Relaxed structures: InGaSSe

Sheets with different numbers of (0001) layers were taken from layered InGaSSe, stacked as in the bulk. Indices refer to the conventional cell of the ordered crystal (P3m1). Each sheet stands free in vacuum, and its atoms and in-plane lattice relaxed.

InGaSSe (P3m1), relaxed in PBE+D3(BJ) (GPAW):
{"group": "P3m1", "cell": {"a": 3.804, "c": 16.049}, "sites": [["Ga", "1b", "1/3", "2/3", 0.4117], ["Ga", "1c", "2/3", "1/3", 0.913], ["In", "1b", "1/3", "2/3", 0.5747], ["In", "1c", "2/3", "1/3", 0.076], ["S", "1a", 0, 0, 0.8501], ["S", "1c", "2/3", "1/3", 0.3488], ["Se", "1a", 0, 0, 0.1635], ["Se", "1c", "2/3", "1/3", 0.6621]]}

A sheet of InGaSSe (P3m1), 2 layers, relaxed in PBE+D3(BJ) (GPAW):
8
Lattice="3.8002 0 0 -1.9001 3.291 0 0 0 26.0509" pbc="T T F"
Se 0 2.194 6.493
In 1.9 1.097 7.905
Ga 1.9 1.097 10.522
S 0 2.194 11.535
Se 0 0 14.525
In 0 2.194 15.933
Ga 0 2.194 18.551
S 0 0 19.568

A sheet of InGaSSe (P3m1), 3 layers, relaxed in PBE+D3(BJ) (GPAW):
12
Lattice="3.8014 0 0 -1.9007 3.2921 0 0 0 34.1206" pbc="T T F"
Se 0 2.195 6.493
In 1.901 1.097 7.905
Ga 1.901 1.097 10.522
S 0 2.195 11.536
Se 0 0 14.525
In 0 2.195 15.932
Ga 0 2.195 18.549
S 0 0 19.559
Se 0 2.195 22.593
In 1.901 1.097 24
Ga 1.901 1.097 26.618
S 0 2.195 27.634

A sheet of InGaSSe (P3m1), 4 layers, relaxed in PBE+D3(BJ) (GPAW):
16
Lattice="3.8013 0 0 -1.9007 3.292 0 0 0 42.1391" pbc="T T F"
Se 0 2.195 6.483
In 1.901 1.097 7.895
Ga 1.901 1.097 10.512
S 0 2.195 11.526
Se 0 0 14.522
In 0 2.195 15.93
Ga 0 2.195 18.547
S 0 0 19.558
Se 0 2.195 22.593
In 1.901 1.097 24
Ga 1.901 1.097 26.617
S 0 2.195 27.629
Se 0 0 30.62
In 0 2.195 32.028
Ga 0 2.195 34.647
S 0 0 35.663
